Relaxed structures: MgYAuCu

Films of MgYAuCu with (110) faces were cut to different thicknesses. Each has the bulk's composition, and bare surfaces. The in-plane lattice was held at the bulk's, and all atoms relaxed.

MgYAuCu (F-43m), relaxed in r2SCAN+D3(BJ):
{"group": "F-43m", "cell": {"a": 6.722}, "sites": [["Au", "4d", 0.25, 0.25, 0.75], ["Cu", "4c", 0.25, 0.25, 0.25], ["Mg", "4b", 0, 0, 0.5], ["Y", "4a", 0, 0, 0]]}

The (110) surface of MgYAuCu (F-43m), 4.7 Å film, relaxed in r2SCAN:
8
Lattice="6.7697 0 0 0 4.7869 0 0 0 15.3738" pbc="T T F"
Y 3.355 2.393 6.356
Au 1.481 0 6.648
Cu 5.321 0 6.683
Mg 6.767 2.393 6.721
Mg 3.382 0 8.653
Cu 1.936 2.393 8.691
Au 4.866 2.393 8.725
Y 6.74 0 9.018

The (110) surface of MgYAuCu (F-43m), 4.7 Å film, relaxed in PBEsol:
8
Lattice="6.7151 0 0 0 4.7483 0 0 0 15.3738" pbc="T T F"
Y 3.335 2.374 6.374
Au 1.498 0 6.661
Cu 5.242 0 6.711
Mg 6.713 2.374 6.671
Mg 3.356 0 8.702
Cu 1.884 2.374 8.663
Au 4.856 2.374 8.713
Y 6.692 0 9

The (110) surface of MgYAuCu (F-43m), 4.7 Å film, relaxed in r2SCAN+D3(BJ):
8
Lattice="6.7216 0 0 0 4.7529 0 0 0 15.3738" pbc="T T F"
Y 3.336 2.376 6.335
Au 1.471 0 6.65
Cu 5.28 0 6.689
Mg 6.717 2.376 6.707
Mg 3.356 0 8.666
Cu 1.919 2.376 8.684
Au 4.832 2.376 8.724
Y 6.697 0 9.039

The (110) surface of MgYAuCu (F-43m), 7.1 Å film, relaxed in r2SCAN:
12
Lattice="6.7697 0 0 0 4.7869 0 0 0 17.7475" pbc="T T F"
Y 3.396 2.393 6.424
Au 1.667 0 6.62
Cu 5.12 0 6.628
Mg 0.014 2.393 6.619
Mg 3.363 0 8.874
Y 6.724 0 8.874
Cu 1.879 2.393 8.874
Au 4.871 2.393 8.874
Au 1.667 0 11.128
Cu 5.12 0 11.119
Mg 0.014 2.393 11.129
Y 3.396 2.393 11.324

The (110) surface of MgYAuCu (F-43m), 7.1 Å film, relaxed in PBEsol:
12
Lattice="6.7151 0 0 0 4.7483 0 0 0 17.7475" pbc="T T F"
Y 3.368 2.374 6.439
Au 1.664 0 6.625
Mg 0.014 2.374 6.625
Cu 5.053 0 6.669
Mg 3.341 0 8.874
Y 6.684 0 8.874
Cu 1.868 2.374 8.874
Au 4.844 2.374 8.874
Au 1.664 0 11.122
Cu 5.053 0 11.079
Mg 0.014 2.374 11.122
Y 3.368 2.374 11.309

The (110) surface of MgYAuCu (F-43m), 7.1 Å film, relaxed in r2SCAN+D3(BJ):
12
Lattice="6.7216 0 0 0 4.7529 0 0 0 17.7475" pbc="T T F"
Y 3.375 2.376 6.408
Au 1.643 0 6.611
Cu 5.098 0 6.626
Mg 0.013 2.376 6.615
Mg 3.335 0 8.874
Y 6.678 0 8.874
Cu 1.87 2.376 8.874
Au 4.83 2.376 8.874
Au 1.643 0 11.136
Cu 5.098 0 11.122
Mg 0.013 2.376 11.132
Y 3.375 2.376 11.339

The (110) surface of MgYAuCu (F-43m), 9.5 Å film, relaxed in r2SCAN:
16
Lattice="6.7697 0 0 0 4.7869 0 0 0 20.1213" pbc="T T F"
Y 3.37 2.393 6.313
Mg 0.014 2.393 6.537
Au 1.583 0 6.653
Cu 5.196 0 6.708
Cu 1.77 2.393 8.642
Au 5.005 2.393 8.662
Mg 3.375 0 8.804
Y 6.766 0 9.034
Y 3.381 2.393 11.087
Mg 6.76 2.393 11.318
Au 1.62 0 11.46
Cu 5.155 0 11.48
Cu 1.811 2.393 13.414
Au 4.968 2.393 13.468
Mg 3.399 0 13.585
Y 6.755 0 13.808

The (110) surface of MgYAuCu (F-43m), 9.5 Å film, relaxed in PBEsol:
16
Lattice="6.7151 0 0 0 4.7483 0 0 0 20.1213" pbc="T T F"
Y 3.35 2.374 6.356
Mg 0.02 2.374 6.552
Au 1.63 0 6.687
Cu 5.079 0 6.767
Cu 1.745 2.374 8.68
Au 4.977 2.374 8.696
Mg 3.345 0 8.882
Y 6.714 0 9.01
Y 3.357 2.374 11.111
Mg 6.703 2.374 11.24
Au 1.62 0 11.426
Cu 5.103 0 11.441
Cu 1.721 2.374 13.355
Au 4.987 2.374 13.434
Mg 3.378 0 13.57
Y 6.707 0 13.766

The (110) surface of MgYAuCu (F-43m), 9.5 Å film, relaxed in r2SCAN+D3(BJ):
16
Lattice="6.7216 0 0 0 4.7529 0 0 0 20.1213" pbc="T T F"
Y 3.35 2.376 6.283
Mg 0.012 2.376 6.537
Au 1.566 0 6.655
Cu 5.164 0 6.713
Cu 1.776 2.376 8.633
Au 4.952 2.376 8.654
Mg 3.348 0 8.807
Y 6.717 0 9.04
Y 3.356 2.376 11.082
Mg 6.709 2.376 11.314
Au 1.592 0 11.467
Cu 5.137 0 11.489
Cu 1.803 2.376 13.408
Au 4.927 2.376 13.466
Mg 3.373 0 13.584
Y 6.711 0 13.839
